Mg2Sb3As (C2)

Mg2Sb3As was derived from MgAs2 (I4122) by replacing 75% of the As by Sb in an ordered pattern.

We optimised the atoms and lattice with plane-wave HSE06 in our DFT code, keeping the symmetry. For comparison we relaxed it with r2SCAN (our DFT code) and the machine-learned potential SevenNet-0.

Computing times, on virtual CPUs of a shared AMD EPYC server
Method | k-points | One run
HSE06 (our DFT code) | 5×5×5 | 2.2 min on 2 CPUs
r2SCAN (our DFT code) | 7×7×7 | 3 min on 1 CPU
GLLB-SC (GPAW) | 7×7×7 | not given
HSE12s (our DFT code) | 4×4×4 | 74 s on 2 CPUs
SevenNet-0 | n/a | under 1 s on 1 CPU
One run is the wall time to compute the 6-atom cell from scratch, at fixed geometry with those k-points, plus any analysis of its bands, orbitals and charges, which differs between methods. Semilocal runs correct the energies, forces and stresses of HSE06 (our DFT code) and HSE12s (our DFT code) for a coarse k-mesh, and a single run's time leaves them out.

Spin-orbit coupling is left out of the properties listed below, though the crystal holds Sb.

data_Mg2Sb3As
_symmetry_space_group_name_H-M 'C2'
_symmetry_Int_Tables_number 5
_cell_length_a 9.517
_cell_length_b 8.679
_cell_length_c 4.901
_cell_angle_alpha 90
_cell_angle_beta 120.25
_cell_angle_gamma 90
loop_
_atom_site_label
_atom_site_fract_x
_atom_site_fract_y
_atom_site_fract_z
Mg1 0.235 0.2495 0.3672
Sb1 0.2878 0.5064 0.0532
As1 0 0.1926 0.5
Sb2 0 0.7956 0

Mg has 1 As at 2.67 and 3 Sb at 2.87 to 2.89 Å.

Property | HSE06 | r2SCAN | SevenNet-0
Band gap (eV) | 1.34 | 1.12 | n/a
Formation energy (eV/atom) | −0.293 | −0.293 | −0.164
Volume per atom (Å³) | 29.14 | 29.33 | 29.49
Harmonic-mean electron mass (m_e) | n/a | 0.245 | n/a

In HSE06 the gap is nearly direct. PBEsol in our DFT code disagrees on the band gap, giving 0.66 eV. OptB86b-vdW in the program VASP disagrees on the band gap, giving 0.69 eV.

At 0 K, HSE06 finds no imaginary vibration at the zone centre, though SevenNet-0 finds almost no stiffness against one strain. Its HSE06 energy of mixing from MgAs2 and MgSb2 in the I4122 structure is +7 meV/atom.